Relaxed structures: SrF2

The outermost plane of F on both faces of a (111) film of SrF2 was replaced by H or Cl. The film has 9 atoms in its cell. They relaxed, at the in-plane lattice that an earlier step gave it.

A (111) film of SrF2, about 10 Å thick, relaxed in PBE (GPAW):
9
Lattice="4.1454 0 0 -2.0727 3.5901 0 0 0 21.4536" pbc="T T F"
F 0 0 6.523
Sr 0 2.393 7.35
F 2.073 1.197 8.207
F 0 2.393 9.868
Sr 2.073 1.197 10.727
F 0 0 11.586
F 2.073 1.197 13.247
Sr 0 0 14.104
F 0 2.393 14.93

A (111) film of SrF2, about 10 Å thick, with H for the outermost F, relaxed in PBE (GPAW):
9
Lattice="4.1454 0 0 -2.0727 3.5901 0 0 0 21.4079" pbc="T T F"
H 0 0 6.47
Sr 0 2.393 7.334
F 2.073 1.197 8.177
F 0 2.393 9.851
Sr 2.073 1.197 10.704
F 0 0 11.557
F 2.073 1.197 13.231
Sr 0 0 14.074
H 0 2.393 14.938

A (111) film of SrF2, about 10 Å thick, with Cl for the outermost F, relaxed in PBE (GPAW):
9
Lattice="4.1454 0 0 -2.0727 3.5901 0 0 0 21.4079" pbc="T T F"
Cl 0 0 5.728
Sr 0 2.393 7.297
F 2.073 1.197 8.173
F 0 2.393 9.849
Sr 2.073 1.197 10.704
F 0 0 11.559
F 2.073 1.197 13.235
Sr 0 0 14.111
Cl 0 2.393 15.68
